Relaxed structures: CaPd2

In CaPd2, every Pd atom was replaced by Al or Pt. Each began in the structure of CaPd2, and the atoms and the lattice relaxed within its symmetry.

CaPd2 (Fd-3m), relaxed in revTPSS (VASP):
{"group": "Fd-3m", "origin": 2, "cell": {"a": 7.637}, "sites": [["Ca", "8b", 0.125, 0.125, 0.625], ["Pd", "16c", 0, 0, 0]]}

CaPd2 (Fd-3m), relaxed in PBE (CP2K):
{"group": "Fd-3m", "origin": 2, "cell": {"a": 7.767}, "sites": [["Ca", "8b", 0.125, 0.125, 0.625], ["Pd", "16c", 0, 0, 0]]}

CaPt2 (Fd-3m), relaxed in revTPSS (VASP):
{"group": "Fd-3m", "origin": 2, "cell": {"a": 7.621}, "sites": [["Ca", "8b", 0.125, 0.125, 0.625], ["Pt", "16c", 0, 0, 0]]}

CaAl2 (Fd-3m), held on the lattice of CaPd2, relaxed in r2SCAN (VASP):
{"group": "Fd-3m", "origin": 2, "cell": {"a": 7.68}, "sites": [["Al", "16c", 0, 0, 0], ["Ca", "8b", 0.125, 0.125, 0.625]]}

CaAl2 (Fd-3m), held on the lattice of CaPd2, relaxed in PBEsol (Quantum ESPRESSO):
{"group": "Fd-3m", "origin": 2, "cell": {"a": 7.61}, "sites": [["Al", "16c", 0, 0, 0], ["Ca", "8b", 0.125, 0.125, 0.625]]}

CaAl2 (Fd-3m), held on the lattice of CaPd2, relaxed in revTPSS (VASP):
{"group": "Fd-3m", "origin": 2, "cell": {"a": 7.637}, "sites": [["Al", "16c", 0, 0, 0], ["Ca", "8b", 0.125, 0.125, 0.625]]}

CaAl2 (Fd-3m), held on the lattice of CaPd2, relaxed in PBE (CP2K):
{"group": "Fd-3m", "origin": 2, "cell": {"a": 7.766}, "sites": [["Al", "16c", 0, 0, 0], ["Ca", "8b", 0.125, 0.125, 0.625]]}
